Relaxed structures: HfSSe

Sheets with different numbers of (100) layers were taken from layered HfSSe, stacked as in the bulk. Indices refer to the conventional cell of the ordered crystal (P2/m). On the hexagonal axes of the simpler crystal in which S and Se aren't told apart, (100) is of the type {0001}. Each sheet stands free in vacuum, and its atoms and in-plane lattice relaxed.

A sheet of HfSSe (P2/m), 1 layer, relaxed in PBE+D3(BJ) (VASP):
6
Lattice="3.6701 0 0 0 6.3427 0 0 0 16.2422" pbc="T T F"
Se 0 4.223 6.496
S 1.835 1.061 6.708
Hf 0 0 8.121
Hf 1.835 3.171 8.121
S 1.835 5.281 9.534
Se 0 2.12 9.746

A sheet of HfSSe (P2/m), 2 layers, relaxed in PBE+D3(BJ) (VASP):
12
Lattice="3.6635 0 0 0 6.3311 0 0 0 22.1973" pbc="T T F"
Se 0 4.217 6.48
S 1.832 1.059 6.693
Hf 0 0 8.106
Hf 1.832 3.167 8.11
S 1.832 5.274 9.526
Se 0 2.116 9.727
Se 0 4.339 12.47
S 1.832 1.181 12.671
Hf 0 0.124 14.091
Hf 1.832 3.288 14.087
S 1.832 5.396 15.504
Se 0 2.238 15.718

A sheet of HfSSe (P2/m), 3 layers, relaxed in PBE+D3(BJ) (VASP):
18
Lattice="3.6614 0 0 0 6.327 0 0 0 28.1525" pbc="T T F"
Se 0 4.216 6.48
S 1.831 1.061 6.693
Hf 0 0.002 8.106
Hf 1.831 3.168 8.111
S 1.831 5.273 9.528
Se 0 2.116 9.728
Se 0 4.339 12.456
S 1.831 1.18 12.658
Hf 0 0.124 14.076
Hf 1.831 3.287 14.076
S 1.831 5.394 15.494
Se 0 2.236 15.696
Se 0 4.458 18.424
S 1.831 1.302 18.625
Hf 0 0.246 20.046
Hf 1.831 3.407 20.042
S 1.831 5.514 21.46
Se 0 2.358 21.673
